Computed properties of Cs3Mn2CrF12 (Amm2)

This crystal was modelled from CsVF4 (P-62m; itself made from CsCrF4 by substitution) by replacing 33.3% of the V by Cr in an ordered pattern, then replacing V by Mn.

PBEsol: plane-wave DFT, gave the structure
PET-OMat-S: machine-learned potential, relaxed for itself

Computing times, on virtual CPUs of a shared Intel Xeon (Granite Rapids) server
Method | k-points | One run
PBEsol | 4×4×8 | 1.7 min on 12 CPUs
r2SCAN | 4×4×8 | 3.8 min on 6 CPUs
HSEsol | 2×2×4 | 9.2 min on 4 CPUs
PET-OMat-S | n/a | under 1 s on 1 CPU
One run is the wall time to compute the 18-atom cell from scratch, at fixed geometry with those k-points, plus any analysis of its bands, orbitals and charges, which differs between methods.

PBEsol often misses the gap of magnetic compounds like this one. The formation energy's elemental references include antiferromagnetic fcc Mn. Bulk Cs3Mn2CrF12 was computed with parallel spins. At its relaxed geometry under PBEsol, the lower of two antiparallel starts ends within 15 meV per magnetic atom, so the true order is left open.

The crystal is orthorhombic (Amm2). Its primitive cell in extended XYZ format, in Å:
18
Lattice="9.5503 0.0638 0 -4.7199 8.1752 0 0 0 3.9266" pbc="T T T"
F -0.561 3.616 0
F 1.908 5.911 0
F -1.298 6.835 0
F 6.699 2.357 0
F 4.281 4.605 0
F 3.477 1.366 0
F 3.188 8.222 0
F 0.836 1.414 0
F -3.968 6.873 0
F -2.569 8.179 1.963
F 3.751 6.378 1.963
F -1.037 1.797 1.963
Cr -1.063 1.841 0
Mn 3.727 6.356 0
Mn -2.538 8.189 0
Cs -2.711 4.696 1.963
Cs 2.057 3.52 1.963
Cs 5.473 0.043 1.963

At 0 K, PET-OMat-S finds no imaginary vibration in a supercell of 72 atoms.

Formation energy (eV/atom): PBEsol gives −2.659
Spin moment per atom (μB): PBEsol gives 0.61
Volume per atom (Å³): PBEsol gives 17.10, PET-OMat-S gives 18.54
Bulk modulus (GPa): PET-OMat-S gives 27

It has no band gap in PBEsol, and the states at the Fermi level are mainly Mn d and F p.